Relaxed structures: Ca2Pd4Ga3Sb

One point defect at a time was put into Ca2Pd4Ga3Sb: Ca vacancy; Ga vacancy (4-fold site). The perfect cell has 30 atoms. Its lattice was held, and the atoms relaxed.

A neutral Ca vacancy in Ca2Pd4Ga3Sb (P-4m2), 30-atom cell, relaxed in r2SCAN:
29
Lattice="4.3843 4.3843 0 8.7686 -4.3843 0 0 0 -10.2757" pbc="T T T"
Pd 6.595 -2.225 -10.251
Pd 10.942 -2.16 -10.251
Pd 8.803 -0.011 -10.268
Pd 13.118 0.011 -10.268
Ga 2.162 0.022 -9.082
Ga 6.607 -0.022 -9.082
Ga 10.961 0 -8.977
Ca 4.377 -2.187 -7.803
Ca 4.392 2.187 -7.803
Pd 2.246 -0.046 -6.627
Pd 6.522 0.046 -6.627
Pd 10.961 0 -6.524
Ga 6.582 -2.169 -5.169
Sb 0.046 0.013 -5.192
Sb 8.723 -0.013 -5.192
Ga 2.186 2.169 -5.169
Sb 4.384 0 -5.101
Ga 6.576 2.192 -5.119
Pd 8.769 -2.192 -3.706
Pd 4.396 2.217 -3.672
Pd 8.757 2.168 -3.672
Ca 10.961 0 -2.522
Ca 2.179 0.005 -2.448
Ca 6.59 -0.005 -2.448
Ga 8.769 -2.192 -1.233
Ga 4.354 2.211 -1.202
Ga 8.799 2.173 -1.202
Pd 4.384 0 0.001
Pd 6.576 2.192 -0.009

A neutral Ca vacancy in Ca2Pd4Ga3Sb (P-4m2), 30-atom cell, relaxed in PBEsol:
29
Lattice="4.3362 4.3362 0 8.6723 -4.3362 0 0 0 -10.308" pbc="T T T"
Pd 6.525 -2.206 -10.292
Pd 10.82 -2.13 -10.292
Pd 4.336 0 -10.295
Ga 2.126 0.032 -9.096
Ga 6.547 -0.032 -9.096
Ga 10.84 0 -8.983
Ca 4.324 -2.161 -7.835
Ca 4.348 2.161 -7.835
Pd 2.232 -0.042 -6.653
Pd 6.44 0.042 -6.653
Pd 10.84 0 -6.545
Ga 6.497 -2.148 -5.18
Sb 0.051 0.01 -5.213
Sb 8.621 -0.01 -5.213
Ga 2.175 2.148 -5.18
Sb 4.336 0 -5.105
Ga 6.504 2.168 -5.14
Pd 8.672 -2.168 -3.722
Pd 8.652 2.138 -3.674
Pd 4.356 2.198 -3.674
Ca 10.84 0 -2.529
Ca 2.158 0.004 -2.445
Ca 6.514 -0.004 -2.445
Ga 8.672 -2.168 -1.262
Ga 4.362 -2.18 -1.218
Ga 4.31 2.18 -1.218
Pd 8.715 -0.012 -0.003
Pd 12.966 0.012 -0.003
Pd 6.504 2.168 0

A neutral Ga vacancy (4-fold site) in Ca2Pd4Ga3Sb (P-4m2), 30-atom cell, relaxed in r2SCAN:
{"group": "C222", "cell": {"a": 6.2, "b": 18.601, "c": 10.276}, "sites": [["Ca", "4k", 0.25, 0.25, 0.2417], ["Ca", "8l", 0.2454, 0.0816, 0.7526], ["Ga", "4h", 0, 0.3281, 0.5], ["Ga", "4k", 0.25, 0.25, 0.8795], ["Ga", "8l", 0.2498, 0.4165, 0.1175], ["Pd", "2a", 0, 0, 0], ["Pd", "2b", 0, 0.5, 0], ["Pd", "4g", 0, 0.1673, 0], ["Pd", "4g", 0, 0.3329, 0], ["Pd", "4k", 0.25, 0.25, 0.6394], ["Pd", "8l", 0.2271, 0.411, 0.3541], ["Sb", "2c", 0, 0.5, 0.5], ["Sb", "4h", 0, 0.161, 0.5]]}

A neutral Ga vacancy (4-fold site) in Ca2Pd4Ga3Sb (P-4m2), 30-atom cell, relaxed in PBEsol:
{"group": "C222", "cell": {"a": 6.132, "b": 18.397, "c": 10.308}, "sites": [["Ca", "4k", 0.25, 0.25, 0.243], ["Ca", "8l", 0.2457, 0.0816, 0.7546], ["Ga", "4h", 0, 0.3294, 0.5], ["Ga", "4k", 0.25, 0.25, 0.876], ["Ga", "8l", 0.2499, 0.4161, 0.1181], ["Pd", "2a", 0, 0, 0], ["Pd", "2b", 0, 0.5, 0], ["Pd", "4g", 0, 0.1681, 0], ["Pd", "4g", 0, 0.3321, 0], ["Pd", "4k", 0.25, 0.25, 0.6375], ["Pd", "8l", 0.2285, 0.4122, 0.3531], ["Sb", "2c", 0, 0.5, 0.5], ["Sb", "4h", 0, 0.1597, 0.5]]}
